Relaxed structures from a DFT study of N on O's site in HfO2 (Pca21)

They can include metastable forms and reference structures, such as a clean host or a free molecule. Learned potentials proposed many of the starting structures, and made any amorphous part.

A periodic cell (Hf64NO127, charge +3), relaxed in r2SCAN:
192
Lattice="0 10.0601 10.1175 0 10.0601 -10.1175 -10.4923 10.0601 0" pbc="T T T"
O -1.209 10.184 -8.86
O -3.852 14.893 -8.843
O -6.453 15.281 -8.845
O -1.73 12.775 -8.406
O -7.171 17.969 -8.28
Hf -0.18 8.859 -7.55
Hf -2.838 11.108 -7.553
Hf -5.419 13.91 -7.57
Hf -8.031 16.256 -7.583
O -1.407 10.239 -6.316
O -4.027 14.902 -6.321
O -6.653 15.269 -6.324
O -9.259 19.94 -6.326
O -0.71 12.929 -5.863
O -8.655 22.365 -5.945
O -0.704 7.886 -5.776
O -3.32 12.23 -5.814
O -5.946 12.913 -5.772
O -8.574 17.258 -5.777
O -3.342 17.282 -5.789
O -5.948 17.927 -5.761
Hf -7.683 13.911 -5.058
Hf -10.311 16.271 -5.072
Hf -10.324 21.302 -5.061
Hf -2.451 8.867 -5.03
Hf -5.07 11.237 -5.041
Hf -2.459 13.902 -5.036
Hf -5.068 16.251 -5.039
Hf -7.689 18.903 -5.01
O -1.198 5.243 -3.812
O -3.826 9.877 -3.795
O -1.194 10.241 -3.798
O -6.449 10.26 -3.778
O -9.087 14.891 -3.791
O -3.827 14.892 -3.79
O -6.459 15.271 -3.785
O -1.195 15.262 -3.796
O -9.07 19.946 -3.802
O -3.827 19.925 -3.787
O -6.438 20.294 -3.778
O -9.053 24.974 -3.772
O -4.532 12.238 -3.252
O -1.896 12.893 -3.279
O -9.774 17.26 -3.252
O -1.906 17.926 -3.261
O -9.753 22.318 -3.309
O -7.144 22.954 -3.282
O -1.909 7.889 -3.244
O -7.176 12.913 -3.237
O -4.534 17.254 -3.24
O -7.158 17.94 -3.221
Hf -0.117 3.941 -2.613
Hf -2.799 6.226 -2.53
Hf -5.415 8.897 -2.526
Hf -0.159 8.888 -2.524
Hf -8.031 11.232 -2.511
Hf -2.786 11.229 -2.516
Hf -5.425 13.909 -2.511
Hf -0.156 13.915 -2.522
Hf -2.797 16.246 -2.521
Hf -8.033 16.267 -2.504
Hf -5.398 18.939 -2.507
Hf -8.028 21.283 -2.521
O -1.421 5.134 -1.292
O -4.03 9.861 -1.261
O -1.406 10.233 -1.268
O -4.046 14.891 -1.262
O -6.675 15.263 -1.254
O -1.412 15.272 -1.266
O -9.274 19.928 -1.267
O -4.012 19.947 -1.256
O -6.643 20.308 -1.257
O -9.281 24.957 -1.255
O -6.653 10.254 -1.239
O -9.307 14.883 -1.247
O -3.321 7.177 -0.699
O -5.957 7.893 -0.714
O -0.714 7.857 -0.729
O -8.668 12.194 -0.675
O -3.337 12.231 -0.717
O -5.991 12.897 -0.712
O -0.709 12.901 -0.736
O -3.335 17.242 -0.714
O -8.579 17.251 -0.699
O -5.948 17.938 -0.709
O -0.702 17.957 -0.722
O -8.57 22.296 -0.735
O -3.292 22.321 -0.737
O -5.938 22.969 -0.723
O -8.543 27.291 -0.677
O -0.69 2.857 -0.315
Hf -2.594 3.958 -0.051
Hf -10.334 10.989 -0.116
Hf -5.106 6.215 -0.001
Hf -7.667 8.864 0.021
Hf -2.445 8.889 0.007
Hf -5.063 11.227 0.008
Hf -7.719 13.888 0.004
Hf -2.444 13.913 0.008
Hf -5.087 16.241 0.014
Hf -10.318 16.275 0.022
Hf -2.459 18.895 0.01
Hf -7.688 18.953 -0.001
Hf -10.313 21.295 0.008
Hf -5.062 21.293 0.008
Hf -7.698 23.967 0.016
Hf -10.312 26.318 0.004
N -0.401 2.662 1.094
O -1.288 5.251 1.266
O -3.814 9.871 1.27
O -9.082 10.07 1.284
O -6.411 10.218 1.298
O -1.196 10.248 1.259
O -9.091 14.893 1.311
O -3.838 14.885 1.267
O -6.473 15.241 1.27
O -1.199 15.274 1.267
O -9.067 19.927 1.267
O -3.845 19.892 1.27
O -6.439 20.315 1.269
O -9.074 24.966 1.274
O -4.552 7.195 1.798
O -1.92 7.91 1.831
O -4.567 12.227 1.824
O -7.28 12.872 1.795
O -1.913 12.915 1.818
O -9.803 17.24 1.833
O -4.554 17.237 1.821
O -1.926 17.925 1.824
O -7.166 17.951 1.806
O -9.77 22.299 1.81
O -4.427 22.326 1.789
O -7.127 22.962 1.811
O -9.763 27.363 1.794
Hf -2.827 6.25 2.535
Hf -0.163 8.903 2.54
Hf -2.79 11.237 2.534
Hf -5.432 13.909 2.54
Hf -0.169 13.912 2.542
Hf -2.804 16.241 2.536
Hf -5.433 18.921 2.534
Hf -8.038 21.289 2.542
Hf -5.38 8.86 2.558
Hf -7.879 11.144 2.622
Hf -8.021 16.289 2.552
Hf -0.176 4.128 2.659
O -1.427 5.277 3.81
O -4.027 9.879 3.802
O -6.62 10.209 3.842
O -1.406 10.264 3.787
O -4.056 14.88 3.8
O -6.67 15.26 3.803
O -1.422 15.27 3.795
O -9.279 19.948 3.795
O -4.029 19.915 3.794
O -6.648 20.309 3.802
O -9.279 24.969 3.795
O -9.27 14.987 3.855
O -6 12.863 4.305
O -5.952 17.939 4.339
O -0.696 7.918 4.365
O -3.32 12.234 4.362
O -0.696 12.934 4.382
O -3.323 17.248 4.354
O -8.566 17.301 4.35
O -8.575 22.298 4.356
Hf -2.45 8.9 5.054
Hf -5.051 11.23 5.085
Hf -7.701 13.918 5.071
Hf -2.45 13.918 5.075
Hf -10.305 16.333 5.133
Hf -5.07 16.264 5.068
Hf -7.687 18.964 5.075
Hf -10.318 21.297 5.069
O -1.221 10.255 6.314
O -3.818 14.906 6.336
O -6.444 15.266 6.325
O -9.08 19.954 6.322
O -4.515 12.242 6.86
O -9.76 17.264 6.901
O -4.534 17.267 6.879
O -7.153 17.95 6.878
O -9.812 22.284 6.946
O -1.876 12.944 6.959
Hf -0.188 8.864 7.547
Hf -2.801 11.241 7.573
Hf -5.429 13.904 7.583
Hf -8.013 16.261 7.617
O -1.391 10.246 8.824
O -9.218 19.796 8.822
O -4.06 14.914 8.851
O -6.653 15.261 8.858

A periodic cell (Hf64NO127, atomic moments summing to 0.7 μB), relaxed in r2SCAN:
192
Lattice="0 10.0601 10.1175 0 10.0601 -10.1175 -10.4923 10.0601 0" pbc="T T T"
O -1.191 10.273 -8.851
O -3.836 14.904 -8.852
O -6.454 15.277 -8.851
O -9.075 19.898 -8.856
O -1.925 12.938 -8.29
O -7.159 17.942 -8.302
Hf -0.166 8.892 -7.588
Hf -2.791 11.243 -7.58
Hf -5.42 13.918 -7.58
Hf -8.043 16.264 -7.58
O -1.413 10.252 -6.325
O -4.045 14.906 -6.32
O -6.665 15.276 -6.321
O -9.281 19.933 -6.324
O -0.704 7.889 -5.776
O -3.328 12.237 -5.771
O -5.953 12.917 -5.773
O -0.705 12.933 -5.765
O -8.575 17.264 -5.772
O -3.337 17.272 -5.774
O -5.954 17.939 -5.771
O -8.546 22.269 -5.724
Hf -2.446 8.891 -5.055
Hf -5.072 11.237 -5.052
Hf -7.698 13.917 -5.051
Hf -10.321 16.267 -5.053
Hf -10.312 21.308 -5.056
Hf -2.454 13.919 -5.044
Hf -5.075 16.263 -5.048
Hf -7.695 18.942 -5.042
O -1.208 5.219 -3.795
O -3.829 9.875 -3.794
O -6.451 10.247 -3.794
O -1.204 10.252 -3.794
O -9.077 14.905 -3.792
O -3.831 14.905 -3.788
O -6.453 15.277 -3.79
O -1.206 15.279 -3.785
O -9.078 19.933 -3.791
O -3.828 19.936 -3.791
O -6.451 20.307 -3.785
O -9.075 24.965 -3.786
O -1.917 7.89 -3.248
O -4.542 12.235 -3.243
O -7.163 12.917 -3.245
O -1.921 12.92 -3.239
O -9.788 17.265 -3.243
O -4.541 17.265 -3.24
O -7.164 17.945 -3.24
O -1.917 17.944 -3.248
O -9.791 22.294 -3.234
O -7.161 22.981 -3.234
Hf -0.176 3.856 -2.529
Hf -2.795 6.208 -2.524
Hf -5.416 8.886 -2.523
Hf -0.173 8.892 -2.525
Hf -8.036 11.229 -2.532
Hf -2.796 11.235 -2.523
Hf -5.421 13.916 -2.519
Hf -0.173 13.918 -2.517
Hf -8.045 16.264 -2.522
Hf -2.797 16.266 -2.519
Hf -5.418 18.947 -2.518
Hf -8.043 21.295 -2.522
O -1.415 5.219 -1.267
O -4.04 9.875 -1.263
O -1.417 10.25 -1.264
O -6.659 10.251 -1.263
O -9.289 14.902 -1.261
O -4.043 14.907 -1.26
O -6.666 15.278 -1.262
O -1.419 15.279 -1.259
O -9.287 19.934 -1.262
O -4.043 19.936 -1.261
O -6.664 20.308 -1.26
O -9.286 24.964 -1.26
O -0.727 2.848 -0.749
O -3.329 7.206 -0.716
O -5.95 7.884 -0.719
O -0.707 7.89 -0.716
O -8.579 12.239 -0.727
O -3.333 12.235 -0.714
O -5.958 12.92 -0.711
O -0.708 12.919 -0.71
O -8.576 17.264 -0.714
O -3.33 17.267 -0.713
O -5.953 17.947 -0.712
O -0.704 17.948 -0.715
O -8.575 22.294 -0.712
O -3.333 22.296 -0.715
O -5.951 22.978 -0.712
O -8.573 27.319 -0.712
Hf -2.45 3.857 0.006
Hf -5.074 6.202 0.005
Hf -7.693 8.881 0.005
Hf -2.451 8.889 0.007
Hf -10.316 11.233 -0.035
Hf -5.077 11.235 0.006
Hf -7.703 13.919 0.004
Hf -2.454 13.918 0.009
Hf -10.322 16.271 0.001
Hf -5.077 16.264 0.01
Hf -7.697 18.948 0.009
Hf -2.451 18.947 0.008
Hf -10.32 21.296 0.007
Hf -5.074 21.296 0.01
Hf -7.696 23.976 0.009
Hf -10.32 26.325 0.01
O -1.227 5.25 1.26
O -3.831 9.877 1.265
O -6.449 10.24 1.269
O -1.206 10.251 1.265
O -9.089 14.9 1.272
O -3.833 14.907 1.268
O -6.46 15.272 1.267
O -1.21 15.279 1.267
O -9.076 19.935 1.266
O -3.823 19.938 1.267
O -6.451 20.306 1.268
O -9.077 24.961 1.267
O -4.542 7.205 1.81
O -1.923 7.897 1.819
O -4.553 12.236 1.816
N -9.78 12.259 1.807
O -7.194 12.909 1.812
O -1.922 12.919 1.815
O -9.79 17.263 1.815
O -4.541 17.266 1.814
O -7.164 17.946 1.816
O -1.916 17.956 1.812
O -9.789 22.295 1.815
O -4.541 22.295 1.817
O -7.164 22.977 1.815
O -9.791 27.314 1.821
Hf -2.809 6.215 2.536
Hf -5.416 8.883 2.542
Hf -0.174 8.889 2.536
Hf -8.025 11.202 2.542
Hf -2.799 11.236 2.536
Hf -5.426 13.918 2.54
Hf -0.174 13.918 2.536
Hf -8.043 16.267 2.542
Hf -2.796 16.27 2.536
Hf -5.416 18.95 2.537
Hf -8.043 21.295 2.537
Hf -0.201 3.929 2.552
O -1.436 5.244 3.814
O -4.036 9.875 3.796
O -6.646 10.23 3.813
O -1.417 10.251 3.793
O -9.289 14.916 3.809
O -4.045 14.907 3.792
O -6.666 15.276 3.796
O -1.419 15.28 3.793
O -9.287 19.937 3.792
O -4.038 19.939 3.794
O -6.661 20.309 3.795
O -9.289 24.964 3.797
O -0.704 7.894 4.347
O -3.331 12.236 4.341
O -5.948 12.916 4.341
O -0.707 12.919 4.341
O -8.575 17.27 4.345
O -3.329 17.267 4.342
O -5.951 17.948 4.341
O -8.575 22.295 4.342
Hf -2.451 8.89 5.065
Hf -5.073 11.233 5.068
Hf -7.698 13.91 5.073
Hf -2.452 13.919 5.062
Hf -10.321 16.275 5.08
Hf -5.075 16.266 5.067
Hf -7.695 18.949 5.064
Hf -10.321 21.297 5.062
O -1.206 10.249 6.322
O -3.829 14.906 6.323
O -6.45 15.277 6.326
O -9.075 19.935 6.316
O -4.541 12.235 6.873
O -1.92 12.917 6.86
O -9.784 17.265 6.878
O -4.54 17.265 6.872
O -7.163 17.948 6.872
O -9.785 22.292 6.87
Hf -0.174 8.885 7.59
Hf -2.796 11.238 7.595
Hf -5.417 13.917 7.597
Hf -8.038 16.264 7.598
O -1.425 10.234 8.844
O -9.273 19.923 8.837
O -4.037 14.904 8.854
O -6.661 15.277 8.855

A periodic cell (Hf64NO127, charge +2, atomic moments summing to 0.7 μB), relaxed in r2SCAN:
192
Lattice="0 10.0601 10.1175 0 10.0601 -10.1175 -10.4923 10.0601 0" pbc="T T T"
O -1.254 10.166 -8.892
O -3.807 14.862 -8.855
O -6.442 15.28 -8.845
O -1.603 12.713 -8.356
O -7.188 17.977 -8.276
Hf -0.185 8.882 -7.575
Hf -2.866 11.093 -7.554
Hf -5.412 13.912 -7.576
Hf -8.039 16.263 -7.574
O -1.404 10.258 -6.325
O -4.039 14.903 -6.321
O -6.663 15.267 -6.324
O -9.268 19.939 -6.324
O -8.655 22.37 -5.92
O -0.705 7.893 -5.779
O -3.321 12.227 -5.808
O -5.947 12.914 -5.774
O -0.707 12.972 -5.754
O -8.583 17.254 -5.77
O -3.351 17.281 -5.798
O -5.96 17.928 -5.767
Hf -7.702 13.915 -5.051
Hf -10.328 16.26 -5.052
Hf -10.327 21.31 -5.053
Hf -2.444 8.869 -5.033
Hf -5.079 11.239 -5.037
Hf -2.466 13.9 -5.02
Hf -5.076 16.254 -5.043
Hf -7.703 18.905 -5.015
O -1.218 5.227 -3.799
O -3.83 9.876 -3.795
O -1.202 10.25 -3.797
O -6.453 10.258 -3.773
O -9.084 14.9 -3.786
O -3.836 14.902 -3.786
O -6.461 15.273 -3.786
O -1.202 15.271 -3.778
O -3.83 19.935 -3.787
O -9.077 19.95 -3.799
O -6.449 20.294 -3.781
O -9.06 24.979 -3.752
O -4.539 12.242 -3.254
O -1.913 17.923 -3.268
O -9.765 22.314 -3.284
O -7.154 22.961 -3.271
O -1.914 7.895 -3.246
O -7.178 12.911 -3.24
O -1.918 12.908 -3.241
O -9.787 17.27 -3.247
O -4.54 17.262 -3.245
O -7.171 17.939 -3.224
Hf -0.177 3.859 -2.55
Hf -2.805 6.221 -2.546
Hf -5.428 8.887 -2.511
Hf -0.167 8.894 -2.521
Hf -8.05 11.234 -2.512
Hf -2.8 11.229 -2.515
Hf -5.435 13.912 -2.514
Hf -0.164 13.918 -2.513
Hf -2.802 16.25 -2.518
Hf -8.055 16.256 -2.509
Hf -5.414 18.937 -2.511
Hf -8.037 21.289 -2.518
O -1.422 5.235 -1.278
O -4.048 9.87 -1.26
O -1.419 10.24 -1.267
O -4.055 14.887 -1.262
O -6.68 15.268 -1.256
O -1.421 15.269 -1.259
O -9.283 19.935 -1.267
O -4.04 19.936 -1.257
O -6.658 20.308 -1.259
O -6.681 10.249 -1.236
O -9.31 14.9 -1.24
O -9.284 24.963 -1.243
O -0.782 2.832 -0.814
O -3.338 7.198 -0.717
O -5.975 7.888 -0.7
O -0.708 7.884 -0.714
O -8.667 12.231 -0.696
O -3.347 12.229 -0.711
O -5.996 12.901 -0.713
O -0.712 12.905 -0.723
O -3.35 17.233 -0.714
O -8.588 17.257 -0.694
O -5.96 17.939 -0.707
O -0.725 17.935 -0.73
O -8.576 22.298 -0.727
O -3.334 22.302 -0.728
O -5.953 22.971 -0.725
O -8.564 27.317 -0.688
Hf -2.477 3.91 -0.095
Hf -10.428 11.155 -0.147
Hf -5.083 6.204 -0.006
Hf -7.713 8.895 0.032
Hf -2.452 8.887 0.006
Hf -5.08 11.231 0.009
Hf -7.731 13.901 0.001
Hf -2.455 13.911 0.008
Hf -5.095 16.24 0.011
Hf -10.328 16.277 0.017
Hf -2.473 18.897 0.003
Hf -7.699 18.954 -0.003
Hf -10.322 21.296 0.01
Hf -5.075 21.293 0
Hf -7.697 23.971 0.021
Hf -10.322 26.323 0.008
O -1.248 5.19 1.271
O -3.826 9.865 1.271
O -9.107 10.096 1.273
O -6.427 10.223 1.297
O -1.207 10.246 1.261
O -9.095 14.879 1.328
O -3.845 14.886 1.264
O -6.481 15.251 1.275
O -1.206 15.274 1.268
O -9.081 19.922 1.266
O -3.876 19.879 1.268
O -6.456 20.317 1.271
O -9.071 24.974 1.28
N -0.234 2.355 1.618
O -4.556 7.18 1.799
O -1.919 7.883 1.815
O -4.579 12.228 1.818
O -7.284 12.876 1.796
O -1.924 12.913 1.812
O -9.81 17.231 1.847
O -4.565 17.236 1.824
O -1.934 17.924 1.826
O -7.177 17.954 1.808
O -9.774 22.301 1.802
O -4.42 22.319 1.795
O -7.126 22.961 1.808
O -9.771 27.374 1.788
Hf -2.827 6.221 2.528
Hf -5.394 8.854 2.55
Hf -0.175 8.898 2.538
Hf -2.804 11.237 2.533
Hf -5.444 13.908 2.539
Hf -0.175 13.914 2.537
Hf -2.811 16.245 2.536
Hf -5.445 18.921 2.53
Hf -8.044 21.291 2.538
Hf -7.911 11.151 2.615
Hf -8.025 16.298 2.56
Hf -0.138 4.137 2.714
O -1.447 5.278 3.832
O -4.044 9.874 3.802
O -6.638 10.213 3.833
O -1.425 10.252 3.783
O -4.068 14.889 3.789
O -6.676 15.265 3.808
O -1.425 15.277 3.792
O -9.289 19.949 3.79
O -4.033 19.912 3.793
O -6.653 20.313 3.803
O -9.293 24.97 3.798
O -9.257 15.011 3.895
O -3.346 12.237 4.338
O -6.005 12.873 4.313
O -0.712 12.92 4.338
O -5.959 17.941 4.336
O -8.578 22.301 4.338
O -0.703 7.918 4.363
O -8.574 17.313 4.357
O -3.329 17.25 4.359
Hf -2.463 8.895 5.057
Hf -5.065 11.23 5.08
Hf -7.701 13.923 5.089
Hf -2.46 13.919 5.054
Hf -5.079 16.265 5.066
Hf -7.691 18.971 5.077
Hf -10.326 21.299 5.058
Hf -10.316 16.351 5.16
O -1.219 10.252 6.312
O -3.837 14.908 6.32
O -6.45 15.27 6.33
O -9.082 19.942 6.322
O -1.928 12.924 6.843
O -4.54 12.236 6.863
O -9.769 17.272 6.914
O -4.547 17.268 6.878
O -7.161 17.95 6.878
O -9.797 22.283 6.878
Hf -0.194 8.88 7.569
Hf -2.805 11.25 7.576
Hf -5.424 13.909 7.589
Hf -8.019 16.268 7.628
O -1.438 10.214 8.817
O -4.024 14.893 8.844
O -9.28 19.867 8.837
O -6.648 15.267 8.861

A periodic cell (Hf64NO127, charge +5), relaxed in r2SCAN:
192
Lattice="0 10.0601 10.1175 0 10.0601 -10.1175 -10.4923 10.0601 0" pbc="T T T"
O -1.17 10.309 -8.832
O -3.843 14.894 -8.826
O -6.467 15.321 -8.836
O -1.655 12.94 -8.301
O -7.199 18.039 -8.256
Hf -2.772 11.262 -7.575
Hf -5.427 13.939 -7.574
Hf -8.045 16.286 -7.571
Hf -0.177 8.904 -7.546
O -4.079 14.95 -6.282
O -6.677 15.296 -6.309
O -9.2 20.006 -6.31
O -1.386 10.298 -6.248
O -0.295 12.768 -5.903
O -8.675 22.401 -5.898
O -3.215 12.305 -5.806
O -5.921 12.931 -5.767
O -8.585 17.278 -5.756
O -3.352 17.282 -5.76
O -5.943 17.954 -5.781
O -0.673 7.953 -5.738
Hf -7.697 13.918 -5.056
Hf -2.476 8.863 -5.023
Hf -5.06 11.255 -5.041
Hf -2.598 14.01 -4.952
Hf -10.33 16.26 -5.045
Hf -5.112 16.292 -5.012
Hf -7.649 18.896 -5.027
Hf -10.351 20.979 -4.814
O -1.207 5.211 -3.802
O -3.816 9.905 -3.78
O -6.439 10.268 -3.79
O -9.08 14.896 -3.808
O -1.205 15.244 -3.807
O -6.46 15.272 -3.773
O -3.837 19.942 -3.787
O -6.463 20.322 -3.775
O -9.053 24.983 -3.761
O -1.229 10.139 -3.682
O -3.856 14.941 -3.74
O -9.068 19.855 -3.744
O -1.838 12.841 -3.384
O -4.5 12.289 -3.269
O -7.143 17.932 -3.255
O -1.909 17.936 -3.262
O -9.741 22.276 -3.321
O -7.137 22.99 -3.257
O -1.915 7.849 -3.236
O -7.169 12.918 -3.23
O -9.796 17.223 -3.195
O -4.542 17.284 -3.216
Hf -0.169 3.858 -2.542
Hf -2.8 6.201 -2.518
Hf -5.425 8.897 -2.517
Hf -8.037 11.234 -2.527
Hf -2.799 11.244 -2.489
Hf -5.444 13.922 -2.49
Hf -0.157 13.907 -2.507
Hf -8.027 16.246 -2.537
Hf -2.808 16.314 -2.465
Hf -5.414 18.963 -2.494
Hf -8.011 21.309 -2.47
Hf -0.18 8.793 -2.407
O -1.4 5.209 -1.287
O -4.054 9.889 -1.255
O -9.261 14.901 -1.282
O -1.416 15.269 -1.277
O -1.441 10.241 -1.222
O -6.678 10.256 -1.242
O -4.056 14.921 -1.241
O -6.669 15.292 -1.245
O -4.027 19.945 -1.244
O -9.286 19.957 -1.247
O -6.65 20.325 -1.24
O -9.295 24.979 -1.249
O -0.737 12.897 -0.769
O -0.701 2.876 -0.692
O -3.348 7.213 -0.705
O -5.987 7.89 -0.706
O -0.738 7.895 -0.655
O -8.643 12.22 -0.675
O -3.357 12.271 -0.736
O -5.997 12.914 -0.707
O -8.589 17.296 -0.722
O -3.337 17.271 -0.679
O -5.959 17.958 -0.702
O -0.727 17.955 -0.726
O -8.584 22.329 -0.738
O -3.312 22.307 -0.719
O -5.945 22.983 -0.701
O -8.578 27.33 -0.699
Hf -10.401 11.152 -0.171
Hf -10.285 16.298 -0.071
Hf -2.477 3.88 -0.037
Hf -5.083 6.198 -0.006
Hf -7.695 8.871 0.002
Hf -2.487 8.905 0.042
Hf -5.052 11.26 -0.008
Hf -7.722 13.905 -0.029
Hf -2.46 13.943 0.014
Hf -5.101 16.27 0.03
Hf -2.462 18.941 0.031
Hf -7.684 18.976 0.019
Hf -10.334 21.304 0.025
Hf -5.053 21.306 0.031
Hf -7.705 23.991 0.035
Hf -10.332 26.338 0.012
O -1.35 5.436 1.174
O -9.172 14.867 1.239
O -3.833 9.911 1.282
O -9.106 10.156 1.257
O -6.4 10.227 1.263
O -1.204 10.268 1.285
O -3.857 14.908 1.275
O -6.507 15.244 1.284
O -1.221 15.306 1.264
O -9.078 19.933 1.277
O -3.807 19.957 1.287
O -6.435 20.321 1.281
O -9.086 25.005 1.276
O -4.568 7.212 1.796
O -4.595 12.251 1.821
O -7.331 12.886 1.823
O -1.927 12.934 1.8
O -9.811 17.21 1.838
O -4.548 17.276 1.827
O -7.161 17.96 1.826
O -1.909 17.991 1.85
O -9.772 22.324 1.798
O -4.444 22.345 1.814
O -7.137 22.984 1.817
O -9.766 27.419 1.783
O -1.966 7.959 1.887
Hf -0.328 4.279 2.379
Hf -2.887 6.288 2.549
Hf -0.176 8.902 2.539
Hf -7.781 11.078 2.469
Hf -0.173 13.93 2.544
Hf -8.023 16.315 2.523
Hf -2.799 16.266 2.521
Hf -8.043 21.303 2.547
Hf -5.359 8.877 2.555
Hf -2.786 11.261 2.553
Hf -5.423 13.937 2.555
Hf -5.397 18.977 2.554
N -9.666 12.885 3.584
O -1.445 5.163 3.796
O -4.02 9.884 3.811
O -6.595 10.25 3.834
O -1.405 10.264 3.801
O -9.283 14.907 3.831
O -4.045 14.908 3.793
O -6.626 15.344 3.814
O -1.417 15.31 3.794
O -9.278 19.928 3.801
O -4.001 19.986 3.799
O -6.647 20.331 3.804
O -9.292 24.99 3.789
O -3.358 12.262 4.346
O -6.051 12.898 4.331
O -0.712 12.927 4.338
O -3.314 17.272 4.335
O -8.577 22.302 4.346
O -0.708 7.886 4.356
O -8.561 17.236 4.354
O -5.931 17.987 4.358
Hf -2.453 8.912 5.061
Hf -5.048 11.248 5.092
Hf -2.441 13.937 5.069
Hf -10.32 16.338 5.148
Hf -5.028 16.318 5.064
Hf -7.683 18.969 5.067
Hf -10.319 21.301 5.065
Hf -7.551 14.105 5.188
O -1.218 10.25 6.323
O -3.832 14.913 6.332
O -9.073 19.935 6.322
O -6.42 15.315 6.352
O -4.535 12.241 6.882
O -1.915 12.921 6.875
O -9.783 17.264 6.893
O -4.532 17.29 6.869
O -7.169 17.962 6.883
O -9.798 22.269 6.904
Hf -0.189 8.882 7.564
Hf -2.803 11.246 7.58
Hf -5.389 13.904 7.64
Hf -8.032 16.299 7.656
O -1.415 10.244 8.837
O -9.289 19.884 8.836
O -4.022 14.897 8.872
O -6.651 15.277 8.867
